Relaxed structures: TaMoS4

Sheets with different numbers of (100) layers were taken from layered TaMoS4, stacked as in the bulk. Indices refer to the conventional cell of the ordered crystal (Pmma). On the hexagonal axes of the simpler crystal in which Mo and Ta aren't told apart, (100) is of the type {0001}. Each sheet stands free in vacuum, and its atoms and in-plane lattice relaxed.

A sheet of TaMoS4 (Pmma), 1 layer, relaxed in r2SCAN+D3(BJ):
6
Lattice="3.2657 0 0 0 5.6639 0 0 0 16.1507" pbc="T T F"
S 1.633 0.933 6.523
S 0 3.804 6.55
Ta 0 1.869 8.075
Mo 1.633 4.737 8.075
S 1.633 0.933 9.628
S 0 3.804 9.6

A sheet of TaMoS4 (Pmma), 1 layer, relaxed in rVV10:
6
Lattice="3.3031 0 0 0 5.729 0 0 0 16.1507" pbc="T T F"
S 1.652 0.944 6.501
S 0 3.847 6.524
Ta 0 1.897 8.075
Mo 1.652 4.788 8.075
S 1.652 0.944 9.65
S 0 3.847 9.627

A sheet of TaMoS4 (Pmma), 2 layers, relaxed in r2SCAN+D3(BJ):
12
Lattice="3.2614 0 0 0 5.6572 0 0 0 22.3036" pbc="T T F"
S 1.631 0.928 6.541
S 0 3.798 6.569
Ta 0 1.865 8.095
Mo 1.631 4.728 8.099
S 1.631 0.929 9.647
S 0 3.794 9.62
S 0 1.863 12.684
S 1.631 4.728 12.656
Mo 1.631 0.929 14.205
Ta 0 3.792 14.209
S 0 1.859 15.735
S 1.631 4.729 15.763

A sheet of TaMoS4 (Pmma), 2 layers, relaxed in rVV10:
12
Lattice="3.3009 0 0 0 5.7256 0 0 0 22.3036" pbc="T T F"
S 1.65 0.939 6.5
S 0 3.843 6.523
Ta 0 1.895 8.075
Mo 1.65 4.78 8.08
S 0 3.839 9.629
S 1.65 0.941 9.65
S 0 1.886 12.674
S 1.65 4.785 12.653
Mo 1.65 0.945 14.223
Ta 0 3.83 14.228
S 0 1.883 15.781
S 1.65 4.787 15.803

A sheet of TaMoS4 (Pmma), 3 layers, relaxed in r2SCAN+D3(BJ):
18
Lattice="3.26 0 0 0 5.6537 0 0 0 28.4565" pbc="T T F"
S 1.63 0.928 6.565
S 0 3.796 6.594
Ta 0 1.864 8.121
Mo 1.63 4.726 8.125
S 0 3.793 9.646
S 1.63 0.93 9.673
S 0 1.862 12.703
S 1.63 4.728 12.676
Mo 1.63 0.931 14.228
Ta 0 3.79 14.228
S 0 1.862 15.753
S 1.63 4.728 15.781
S 1.63 0.93 18.783
S 0 3.793 18.811
Ta 0 1.864 20.336
Mo 1.63 4.726 20.332
S 1.63 0.928 21.891
S 0 3.796 21.863

A sheet of TaMoS4 (Pmma), 3 layers, relaxed in rVV10:
18
Lattice="3.3005 0 0 0 5.7243 0 0 0 28.4565" pbc="T T F"
S 1.65 0.94 6.505
S 0 3.844 6.529
Ta 0 1.896 8.081
Mo 1.65 4.781 8.087
S 0 3.84 9.635
S 1.65 0.942 9.657
S 0 1.884 12.675
S 1.65 4.785 12.653
Mo 1.65 0.946 14.228
Ta 0 3.827 14.228
S 0 1.884 15.782
S 1.65 4.785 15.803
S 1.65 0.942 18.8
S 0 3.84 18.821
Ta 0 1.896 20.375
Mo 1.65 4.781 20.369
S 0 3.844 21.928
S 1.65 0.94 21.951
